CsRbPuO2Br4 (Cm)

This crystal was derived from Cs2PuO2Cl4 (C2/m) by replacing Cl by Br, then replacing 50% of the Cs by Rb in an ordered pattern.

Method
VASP relaxed the cell in PBEsol, with PBE PAW potentials (O, Br, Rb_sv, Cs_sv, Pu), a 520 eV cutoff, Gaussian smearing of 0.02 eV. That geometry also served for the hybrid HSE06 (VASP).

Computing times, on virtual CPUs of a shared Intel Xeon server
Method | k-points | One run
PBEsol (VASP) | 4×4×4 | 3.1 min on 6 CPUs
r2SCAN (VASP) | 4×4×4 | 8.8 min on 4 CPUs
TASK (VASP) | 4×4×4 | 8.4 min on 4 CPUs
HSE12s (VASP) | 2×2×3 | 5.6 min on 12 CPUs
HSE06 (VASP) | 2×2×3 | 5.2 min on 12 CPUs
One run is the wall time to compute the 9-atom cell from scratch, at fixed geometry with those k-points, plus any analysis of its bands, orbitals and charges, which differs between methods.

The formation energy's elemental references include the Br2 molecule. In compounds of U, Np and Pu the orbital moment opposes the spin and is usually the larger, so a spin moment doesn't compare with a measured moment. Spin-orbit coupling is left out of the properties listed below, though it is strong in a 5f shell. Spin-orbit coupling splits 5f bands by about 1 eV, so the gaps, masses and densities of states of a method without it are rough. Energies that count from Pu use its fcc form with parallel spins, and not the stable α phase. PBEsol: Without a Hubbard U, the 5f levels lie too near the Fermi level, and PBEsol's volumes for magnetic 5f compounds are typically 4 to 5% below the measured ones. HSE06: A partly filled 5f shell can settle in one of several states, which need not be the lowest, nor the same in every cell. The spins were started parallel, and another order may lie lower.

Structure
The crystal is monoclinic (Cm). Its primitive cell in extended XYZ format, in Å:
9
Lattice="6.0085 -3.9248 -0.1436 6.0085 3.9248 -0.1436 -0.9352 0 5.9123" pbc="T T T"
O 1.16 0 1.337
O 9.907 0 4.3
Br 6.503 -1.927 4.485
Br 4.58 1.88 1.109
Br 4.58 -1.88 1.109
Br 6.503 1.927 4.485
Rb 3.391 0 3.994
Cs 7.708 0 1.678
Pu 12.011 0 -0.282

Stability
At 0 K, the machine-learned potential MACE-MPA-0 finds no imaginary vibration in a supercell of 72 atoms.

Properties
Property | PBEsol | HSE06
Band gap (eV) | n/a | 2.04
Formation energy (eV/atom) | −2.005 | n/a
Spin moment per atom (μB) | 0.22 | 0.22
Volume per atom (Å³) | 30.87 | n/a

The machine-learned potential MACE-MPA-0 disagrees on the volume per atom, giving 36.72 Å³. r2SCAN in the program VASP disagrees on the band gap, giving 0.92 eV.